Relaxed structures: TaWSe4

The amount of Sb in a sheet of TaWSe4 was varied, by putting it in place of one Ta atom in cells of 48 and 24 atoms. In each cell the atoms and the in-plane lattice relaxed.

Sb substituting for Ta in a sheet of TaWSe4, 12.5% Sb, relaxed in PBE:
48
Lattice="0 -13.6477 0 11.9121 6.8239 0 0 0 16.4103" pbc="T T F"
Se 0.991 -11.876 6.516
Se 3.954 -10.188 6.484
Se 6.983 -8.53 6.532
Se 3.954 -6.872 6.484
Se 9.889 -6.834 6.53
Se 0.991 -5.183 6.516
Se 3.841 -3.549 6.537
Se 9.978 -3.435 6.507
Se 9.978 0.023 6.507
Se 3.841 0.137 6.537
Se 9.889 3.422 6.53
Se 1.033 -8.53 6.585
Se 6.979 -5.084 6.562
Se 1.035 -1.706 6.57
Se 7.184 -1.706 6.554
Se 6.979 1.673 6.562
W 2.029 -10.236 8.206
Ta 5.008 -8.53 8.206
W 2.029 -6.824 8.206
W 7.928 -6.827 8.206
Ta 4.93 -5.261 8.206
Ta 10.941 -5.144 8.206
W 1.884 -3.508 8.206
W 8.085 -3.455 8.206
Sb 4.977 -1.706 8.206
Ta 10.891 -1.706 8.206
W 8.085 0.043 8.206
W 1.884 0.097 8.206
Ta 10.941 1.732 8.206
Ta 4.93 1.849 8.206
W 7.928 3.415 8.206
Ta 10.894 5.118 8.206
Se 1.033 -8.53 9.827
Se 6.979 -5.084 9.85
Se 1.035 -1.706 9.841
Se 6.979 1.673 9.85
Se 0.991 -11.876 9.896
Se 3.954 -10.188 9.928
Se 6.983 -8.53 9.88
Se 3.954 -6.872 9.928
Se 9.889 -6.834 9.882
Se 0.991 -5.183 9.896
Se 3.841 -3.549 9.875
Se 9.978 -3.435 9.904
Se 7.184 -1.706 9.858
Se 9.978 0.023 9.904
Se 3.841 0.137 9.875
Se 9.889 3.422 9.882

Sb substituting for Ta in a sheet of TaWSe4, 25% Sb, relaxed in PBE:
24
Lattice="6.0143 -6.829 0 6.0143 6.829 0 0 0 16.4103" pbc="T T F"
Se 10.087 -0.038 6.444
Se 4.073 3.453 6.444
Se 3.844 -3.539 6.541
Se 3.844 0.124 6.541
Se 7.009 -4.992 6.558
Se 7.254 -1.707 6.557
Se 7.009 1.577 6.558
Se 7.057 5.122 6.553
Ta 4.965 -5.255 8.206
W 8.202 -3.413 8.206
Sb 5.007 -1.707 8.206
W 8.202 -0.001 8.206
W 1.889 0.091 8.206
Ta 4.965 1.841 8.206
W 7.903 3.323 8.206
Ta 5.07 5.122 8.206
Se 7.009 -4.992 9.854
Se 3.844 -3.539 9.871
Se 7.254 -1.707 9.855
Se 3.844 0.124 9.871
Se 7.009 1.577 9.854
Se 7.057 5.122 9.859
Se 10.087 -0.038 9.968
Se 4.073 3.453 9.968
